Relaxed structures: NiSe

In NiSe, one Ni atom in 16 was replaced by Al, Fe or Co. All runs used one cell of 32 atoms, in which the atoms and the lattice relaxed.

Al substituting for Ni in NiSe (P63/mmc), 1 in 16, relaxed in PBEsol (VASP):
{"group": "P-3m1", "cell": {"a": 7.358, "c": 10.218}, "sites": [["Al", "1a", 0, 0, 0], ["Ni", "1b", 0, 0, 0.5], ["Ni", "2c", 0, 0, 0.2476], ["Ni", "3e", 0, 0.5, 0], ["Ni", "3f", 0, 0.5, 0.5], ["Ni", "6i", 0.0057, 0.5029, 0.7483], ["Se", "2d", "1/3", "2/3", 0.3846], ["Se", "2d", "1/3", "2/3", 0.8755], ["Se", "6i", 0.1662, 0.3325, 0.6256], ["Se", "6i", 0.1719, 0.3438, 0.1297]]}

Fe substituting for Ni in NiSe (P63/mmc), 1 in 16, spin-polarized, relaxed in PBEsol (VASP):
{"group": "P-3m1", "cell": {"a": 7.295, "c": 10.217}, "sites": [["Fe", "1a", 0, 0, 0], ["Ni", "1b", 0, 0, 0.5], ["Ni", "2c", 0, 0, 0.2523], ["Ni", "3e", 0, 0.5, 0], ["Ni", "3f", 0, 0.5, 0.5], ["Ni", "6i", 0.0042, 0.5021, 0.751], ["Se", "2d", "1/3", "2/3", 0.3739], ["Se", "2d", "1/3", "2/3", 0.8776], ["Se", "6i", 0.1645, 0.329, 0.1245], ["Se", "6i", 0.1671, 0.3343, 0.624]]}

Co substituting for Ni in NiSe (P63/mmc), 1 in 16, relaxed in PBEsol (VASP):
{"group": "P-3m1", "cell": {"a": 7.287, "c": 10.218}, "sites": [["Co", "1a", 0, 0, 0], ["Ni", "1b", 0, 0, 0.5], ["Ni", "2c", 0, 0, 0.2521], ["Ni", "3e", 0, 0.5, 0], ["Ni", "3f", 0, 0.5, 0.5], ["Ni", "6i", 0.0028, 0.5014, 0.7507], ["Se", "2d", "1/3", "2/3", 0.3728], ["Se", "2d", "1/3", "2/3", 0.8763], ["Se", "6i", 0.1644, 0.3287, 0.1231], ["Se", "6i", 0.1669, 0.3338, 0.6244]]}
